Computed properties of CaAgBi2 (P4/nmm)

The starting structure is a calculated one from the Alexandria database (agm002203300).

How was it computed?
Structure relaxed by PBEsol in a DFT program. Relaxed separately: the hybrid HSE06, the machine-learned potential PET-MAD-S 1.6 and r2SCAN.

Computing times, on virtual CPUs of a shared AMD EPYC server
Method | k-points | One run
PBEsol | 9×9×4 | 41 s on 1 CPU
r2SCAN | 9×9×4 | 43 s on 1 CPU
HSE12 | 7×7×3 | 47 s on 6 CPUs
HSE06 | 7×7×3 | 46 s on 6 CPUs
PET-MAD-S 1.6 | n/a | under 1 s on 1 CPU
One run is the wall time to compute the 8-atom cell from scratch, at fixed geometry with those k-points, plus any analysis of its bands, orbitals and charges, which differs between methods.

HSE06 tends to make a metal's bands too wide and its moments too large, so a GGA is often nearer to measurement. The density of states is a broadened average over interpolated bands, and can be 20% or more from the value at the Fermi level itself.

What does the calculation predict?
Property | PBEsol | HSE06 | PET-MAD-S 1.6 | r2SCAN
Formation energy (eV/atom) | −0.431 | −0.427 | −0.456 | −0.428
Volume per atom (Å³) | 26.12 | 27.23 | 27.07 | 27.36
Bulk modulus (GPa) | 51 | n/a | 45 | 45
Density of states at E_F (states/eV per atom) | 0.48 | 0.43 | n/a | 0.48
Shear modulus (GPa) | 20 | n/a | 17 | 15
Debye temperature from elasticity (K) | 166 | n/a | 154 | 149
Highest phonon at Γ (cm⁻¹) | 166 | 161 | 157 | 156

It has no band gap in PBEsol, and the states at the Fermi level are mainly Bi p. It has none in HSE12 or HSE06 either.

What is known of its stability?
At 0 K, PBEsol finds no imaginary vibration at the zone centre, though the hybrid HSE12 in a DFT program finds it unstable, with imaginary vibration at the zone centre (down to 46i cm⁻¹).

Where are the atoms?
The crystal is tetragonal, P4/nmm (No. 129, origin choice 1), with a = 4.602 Å, c = 9.864 Å. Its sites are Ca 2c (1/2, 0, 0.239); Ag 2a (0, 0, 0); Bi 2b (0, 0, 1/2), 2c (0, 1/2, 0.185).